Relaxed structures: Ag2MgGeS4

The Mg and Ag atoms of Ag2MgGeS4 were arranged in different patterns on the sites that they share. All patterns used one cell of 16 atoms with 6 of these sites, and the atoms and the lattice relaxed.

Ag2MgGeS4 (C2), relaxed in PBEsol (VASP):
{"group": "C2", "cell": {"a": 7.987, "b": 10.903, "c": 5.647, "beta": 134.99}, "sites": [["Ag", "2a", 0, 0.4999, 0], ["Ag", "2b", 0, 0.75, 0.5], ["Ge", "2a", 0, 0.0001, 0], ["Mg", "2b", 0, 0.2501, 0.5], ["S", "4c", 0.225, 0.1185, 0.4571], ["S", "4c", 0.232, 0.8815, 0.007]]}

Ag2MgGeS4 (Fmm2), relaxed in PBEsol (VASP):
{"group": "Fmm2", "cell": {"a": 7.827, "b": 7.829, "c": 11.378}, "sites": [["Ag", "8b", 0.25, 0.25, 0.2465], ["Ge", "4a", 0, 0, 0.9965], ["Mg", "4a", 0, 0, 0.4965], ["S", "8c", 0, 0.2316, 0.1119], ["S", "8d", 0.2317, 0, 0.881]]}
